Relaxed structures: TaWS4

In TaWS4, every S atom was replaced by O, Se or Te. Each began in the structure of TaWS4, and the atoms and the lattice relaxed within its symmetry.

TaWO4 (P-6m2), relaxed in rev-vdW-DF2 (VASP):
{"group": "P-6m2", "cell": {"a": 2.9, "c": 9.889}, "sites": [["O", "2g", 0, 0, 0.3772], ["O", "2h", "1/3", "2/3", 0.1219], ["Ta", "1a", 0, 0, 0], ["W", "1d", "1/3", "2/3", 0.5]]}

TaWSe4 (P-6m2), held on the lattice of TaWS4, relaxed in rev-vdW-DF2 (VASP):
{"group": "P-6m2", "cell": {"a": 3.245, "c": 12.273}, "sites": [["Se", "2g", 0, 0, 0.3623], ["Se", "2h", "1/3", "2/3", 0.1413], ["Ta", "1a", 0, 0, 0], ["W", "1d", "1/3", "2/3", 0.5]]}
